Relaxed structures: Hf2CN

Hydrostatic pressure was applied to Hf2CN. The atoms and the lattice relaxed at each pressure.

Hf2CN (C2/m), relaxed in N12 (VASP):
{"group": "C2/m", "cell": {"a": 10.605, "b": 3.199, "c": 5.538, "beta": 100.02}, "sites": [["C", "4i", 0.1256, 0.5, 0.8732], ["Hf", "2a", 0, 0, 0], ["Hf", "2d", 0, 0.5, 0.5], ["Hf", "4i", 0.249, 0, 0.7529], ["N", "4i", 0.1236, 0, 0.3773]]}

Hf2CN (C2/m), at 1.5 GPa, relaxed in r2SCAN (VASP):
{"group": "C2/m", "cell": {"a": 10.707, "b": 3.23, "c": 5.591, "beta": 100.01}, "sites": [["C", "4i", 0.1256, 0.5, 0.8727], ["Hf", "2a", 0, 0, 0], ["Hf", "2d", 0, 0.5, 0.5], ["Hf", "4i", 0.249, 0, 0.753], ["N", "4i", 0.1237, 0, 0.3775]]}

Hf2CN (C2/m), at 1.5 GPa, relaxed in PBEsol (VASP):
{"group": "C2/m", "cell": {"a": 10.651, "b": 3.214, "c": 5.56, "beta": 99.99}, "sites": [["C", "4i", 0.1256, 0.5, 0.8731], ["Hf", "2a", 0, 0, 0], ["Hf", "2d", 0, 0.5, 0.5], ["Hf", "4i", 0.2494, 0, 0.7519], ["N", "4i", 0.1237, 0, 0.3769]]}

Hf2CN (C2/m), at 3 GPa, relaxed in r2SCAN (VASP):
{"group": "C2/m", "cell": {"a": 10.688, "b": 3.224, "c": 5.581, "beta": 100.01}, "sites": [["C", "4i", 0.1256, 0.5, 0.8727], ["Hf", "2a", 0, 0, 0], ["Hf", "2d", 0, 0.5, 0.5], ["Hf", "4i", 0.249, 0, 0.7529], ["N", "4i", 0.1237, 0, 0.3774]]}

Hf2CN (C2/m), at 3 GPa, relaxed in PBEsol (VASP):
{"group": "C2/m", "cell": {"a": 10.633, "b": 3.208, "c": 5.55, "beta": 99.99}, "sites": [["C", "4i", 0.1256, 0.5, 0.8731], ["Hf", "2a", 0, 0, 0], ["Hf", "2d", 0, 0.5, 0.5], ["Hf", "4i", 0.2495, 0, 0.7518], ["N", "4i", 0.1237, 0, 0.3769]]}

Hf2CN (C2/m), at 4.5 GPa, relaxed in r2SCAN (VASP):
{"group": "C2/m", "cell": {"a": 10.669, "b": 3.219, "c": 5.571, "beta": 100.01}, "sites": [["C", "4i", 0.1256, 0.5, 0.8728], ["Hf", "2a", 0, 0, 0], ["Hf", "2d", 0, 0.5, 0.5], ["Hf", "4i", 0.2491, 0, 0.7528], ["N", "4i", 0.1237, 0, 0.3774]]}

Hf2CN (C2/m), at 4.5 GPa, relaxed in PBEsol (VASP):
{"group": "C2/m", "cell": {"a": 10.614, "b": 3.202, "c": 5.541, "beta": 99.99}, "sites": [["C", "4i", 0.1256, 0.5, 0.8731], ["Hf", "2a", 0, 0, 0], ["Hf", "2d", 0, 0.5, 0.5], ["Hf", "4i", 0.2495, 0, 0.7517], ["N", "4i", 0.1238, 0, 0.3769]]}

Hf2CN (C2/m), at 4.5 GPa, relaxed in N12 (VASP):
{"group": "C2/m", "cell": {"a": 10.549, "b": 3.182, "c": 5.509, "beta": 100.01}, "sites": [["C", "4i", 0.1256, 0.5, 0.8732], ["Hf", "2a", 0, 0, 0], ["Hf", "2d", 0, 0.5, 0.5], ["Hf", "4i", 0.2491, 0, 0.7525], ["N", "4i", 0.1236, 0, 0.3772]]}
